Relaxed structures: Mo2PtAg

In Mo2PtAg, every Ag atom was replaced by Ni, Cu or Rh. Each began in the structure of Mo2PtAg, and the atoms and the lattice relaxed within its symmetry.

Mo2PtAg (Pmm2), relaxed in r2SCAN (our DFT code):
{"group": "Pmm2", "cell": {"a": 2.726, "b": 4.53, "c": 5.037}, "sites": [["Ag", "1d", 0.5, 0.5, 0.6511], ["Mo", "1a", 0, 0, 0.8533], ["Mo", "1b", 0, 0.5, 0.1516], ["Pt", "1c", 0.5, 0, 0.3439]]}

Mo2PtAg (Pmm2), relaxed in PBEsol (our DFT code):
{"group": "Pmm2", "cell": {"a": 2.712, "b": 4.508, "c": 4.987}, "sites": [["Ag", "1d", 0.5, 0.5, 0.6529], ["Mo", "1a", 0, 0, 0.8508], ["Mo", "1b", 0, 0.5, 0.1539], ["Pt", "1c", 0.5, 0, 0.3423]]}

Mo2PtAg (Pmm2), relaxed in BEEF-vdW (VASP):
{"group": "Pmm2", "cell": {"a": 2.753, "b": 4.58, "c": 5.09}, "sites": [["Ag", "1d", 0.5, 0.5, 0.6514], ["Mo", "1a", 0, 0, 0.855], ["Mo", "1b", 0, 0.5, 0.1509], ["Pt", "1c", 0.5, 0, 0.3428]]}

Mo2PtNi (Pmm2), relaxed in BEEF-vdW (VASP):
{"group": "Pmm2", "cell": {"a": 2.713, "b": 4.403, "c": 4.871}, "sites": [["Mo", "1a", 0, 0, 0.8305], ["Mo", "1b", 0, 0.5, 0.1579], ["Ni", "1d", 0.5, 0.5, 0.6654], ["Pt", "1c", 0.5, 0, 0.3462]]}

Mo2PtNi (Pmm2), relaxed in LDA (VASP):
{"group": "Pmm2", "cell": {"a": 2.661, "b": 4.315, "c": 4.775}, "sites": [["Mo", "1a", 0, 0, 0.8286], ["Mo", "1b", 0, 0.5, 0.1594], ["Ni", "1d", 0.5, 0.5, 0.6659], ["Pt", "1c", 0.5, 0, 0.346]]}

Mo2PtCu (Pmm2), relaxed in PBEsol (our DFT code):
{"group": "Pmm2", "cell": {"a": 2.675, "b": 4.39, "c": 4.84}, "sites": [["Cu", "1d", 0.5, 0.5, 0.6573], ["Mo", "1a", 0, 0, 0.8383], ["Mo", "1b", 0, 0.5, 0.1534], ["Pt", "1c", 0.5, 0, 0.3509]]}

Mo2PtCu (Pmm2), relaxed in BEEF-vdW (VASP):
{"group": "Pmm2", "cell": {"a": 2.714, "b": 4.457, "c": 4.923}, "sites": [["Cu", "1d", 0.5, 0.5, 0.6562], ["Mo", "1a", 0, 0, 0.8409], ["Mo", "1b", 0, 0.5, 0.1506], ["Pt", "1c", 0.5, 0, 0.3524]]}

Mo2PtCu (Pmm2), relaxed in LDA (VASP):
{"group": "Pmm2", "cell": {"a": 2.662, "b": 4.367, "c": 4.816}, "sites": [["Cu", "1d", 0.5, 0.5, 0.6574], ["Mo", "1a", 0, 0, 0.838], ["Mo", "1b", 0, 0.5, 0.1534], ["Pt", "1c", 0.5, 0, 0.3512]]}

Mo2PtRh (Pmm2), relaxed in BEEF-vdW (VASP):
{"group": "Pmm2", "cell": {"a": 2.756, "b": 4.48, "c": 4.923}, "sites": [["Mo", "1a", 0, 0, 0.8326], ["Mo", "1b", 0, 0.5, 0.1646], ["Pt", "1c", 0.5, 0, 0.333], ["Rh", "1d", 0.5, 0.5, 0.6698]]}

Mo2PtRh (Pmm2), relaxed in LDA (VASP):
{"group": "Pmm2", "cell": {"a": 2.703, "b": 4.398, "c": 4.829}, "sites": [["Mo", "1a", 0, 0, 0.8314], ["Mo", "1b", 0, 0.5, 0.1655], ["Pt", "1c", 0.5, 0, 0.3335], ["Rh", "1d", 0.5, 0.5, 0.6695]]}

Mo2PtNi (Pmm2), held on the lattice of Mo2PtAg, relaxed in r2SCAN (our DFT code):
{"group": "Pmm2", "cell": {"a": 2.726, "b": 4.53, "c": 5.038}, "sites": [["Mo", "1a", 0, 0, 0.8307], ["Mo", "1b", 0, 0.5, 0.1545], ["Ni", "1d", 0.5, 0.5, 0.6663], ["Pt", "1c", 0.5, 0, 0.3485]]}

Mo2PtNi (Pmm2), held on the lattice of Mo2PtAg, relaxed in PBEsol (our DFT code):
{"group": "Pmm2", "cell": {"a": 2.712, "b": 4.507, "c": 4.987}, "sites": [["Mo", "1a", 0, 0, 0.8295], ["Mo", "1b", 0, 0.5, 0.1574], ["Ni", "1d", 0.5, 0.5, 0.6666], ["Pt", "1c", 0.5, 0, 0.3466]]}

Mo2PtNi (Pmm2), held on the lattice of Mo2PtAg, relaxed in BEEF-vdW (VASP):
{"group": "Pmm2", "cell": {"a": 2.754, "b": 4.579, "c": 5.09}, "sites": [["Mo", "1a", 0, 0, 0.8317], ["Mo", "1b", 0, 0.5, 0.1538], ["Ni", "1d", 0.5, 0.5, 0.6673], ["Pt", "1c", 0.5, 0, 0.3472]]}

Mo2PtNi (Pmm2), held on the lattice of Mo2PtAg, relaxed in LDA (VASP):
{"group": "Pmm2", "cell": {"a": 2.697, "b": 4.485, "c": 4.958}, "sites": [["Mo", "1a", 0, 0, 0.8289], ["Mo", "1b", 0, 0.5, 0.1575], ["Ni", "1d", 0.5, 0.5, 0.6668], ["Pt", "1c", 0.5, 0, 0.3468]]}
